Relaxed structures: Nb3Au2

The amount of Ir in Nb3Au2 was varied, by putting it in place of one Au atom in cells of 25 and 10 atoms. In each cell the atoms and the lattice relaxed.

Nb3Au2 (I4/mmm), relaxed in BEEF-vdW (VASP):
{"group": "I4/mmm", "cell": {"a": 3.418, "c": 15.53}, "sites": [["Au", "4e", 0, 0, 0.1981], ["Nb", "2a", 0, 0, 0], ["Nb", "4e", 0, 0, 0.4018]]}

Ir substituting for Au in Nb3Au2 (I4/mmm), 10% Ir, relaxed in r2SCAN (our DFT code):
{"group": "I4", "cell": {"a": 7.583, "c": 15.323}, "sites": [["Au", "2a", 0, 0, 0.5992], ["Au", "8c", 0.0942, 0.3024, 0.4995], ["Au", "8c", 0.1003, 0.294, 0.1008], ["Ir", "2a", 0, 0, 0.9881], ["Nb", "2a", 0, 0, 0.1994], ["Nb", "2a", 0, 0, 0.401], ["Nb", "2a", 0, 0, 0.7951], ["Nb", "8c", 0.0981, 0.2898, 0.9034], ["Nb", "8c", 0.0983, 0.3011, 0.6999], ["Nb", "8c", 0.0997, 0.3002, 0.3006]]}

Ir substituting for Au in Nb3Au2 (I4/mmm), 10% Ir, relaxed in PBEsol (our DFT code):
{"group": "I4", "cell": {"a": 7.524, "c": 15.178}, "sites": [["Au", "2a", 0, 0, 0.9991], ["Au", "8c", 0.0951, 0.302, 0.8998], ["Au", "8c", 0.1004, 0.2948, 0.5005], ["Ir", "2a", 0, 0, 0.3898], ["Nb", "2a", 0, 0, 0.1957], ["Nb", "2a", 0, 0, 0.5991], ["Nb", "2a", 0, 0, 0.8006], ["Nb", "8c", 0.0982, 0.2905, 0.303], ["Nb", "8c", 0.0985, 0.301, 0.1001], ["Nb", "8c", 0.0998, 0.3003, 0.7005]]}

Ir substituting for Au in Nb3Au2 (I4/mmm), 10% Ir, relaxed in BEEF-vdW (VASP):
{"group": "I4", "cell": {"a": 7.617, "c": 15.552}, "sites": [["Au", "2a", 0, 0, 0.0007], ["Au", "8c", 0.0941, 0.3024, 0.8984], ["Au", "8c", 0.1001, 0.2932, 0.5017], ["Ir", "2a", 0, 0, 0.3869], ["Nb", "2a", 0, 0, 0.1955], ["Nb", "2a", 0, 0, 0.6022], ["Nb", "2a", 0, 0, 0.7988], ["Nb", "8c", 0.098, 0.2895, 0.3013], ["Nb", "8c", 0.0986, 0.3016, 0.1019], ["Nb", "8c", 0.1003, 0.3003, 0.7007]]}

Ir substituting for Au in Nb3Au2 (I4/mmm), 25% Ir, relaxed in r2SCAN (our DFT code):
10
Lattice="3.376 3.376 0 3.3813 -3.3813 0 -1.688 -1.688 -7.6568" pbc="T T T"
Nb 1.688 1.688 -7.646
Nb 0 0 -6.035
Nb 3.379 -0.003 -6.033
Ir 1.691 -1.691 -4.788
Au 1.688 1.688 -4.564
Au 3.379 -0.003 -3.068
Au 0 0 -3.047
Nb 1.691 -1.691 -1.543
Nb 1.688 1.688 -1.51
Nb 3.379 -0.003 -0.051

Ir substituting for Au in Nb3Au2 (I4/mmm), 25% Ir, relaxed in PBEsol (our DFT code):
10
Lattice="3.3515 3.3515 0 3.3556 -3.3556 0 -1.6758 -1.6758 -7.5831" pbc="T T T"
Nb 1.676 1.676 -7.573
Nb 0 0 -5.98
Nb 3.354 -0.002 -5.978
Ir 1.678 -1.678 -4.721
Au 1.676 1.676 -4.52
Au 0 0 -3.025
Au 3.354 -0.002 -3.042
Nb 1.678 -1.678 -1.534
Nb 1.676 1.676 -1.498
Nb 3.354 -0.002 -0.044

Ir substituting for Au in Nb3Au2 (I4/mmm), 25% Ir, relaxed in BEEF-vdW (VASP):
10
Lattice="3.3905 3.3905 0 3.394 -3.394 0 -1.6952 -1.6952 -7.7713" pbc="T T T"
Nb 1.695 1.695 -7.755
Nb 0 0 -6.151
Nb 3.392 -0.002 -6.148
Ir 1.697 -1.697 -4.886
Au 1.695 1.695 -4.648
Au 0 0 -3.082
Au 3.392 -0.002 -3.102
Nb 1.697 -1.697 -1.53
Nb 1.695 1.695 -1.504
Nb 3.392 -0.002 -0.049
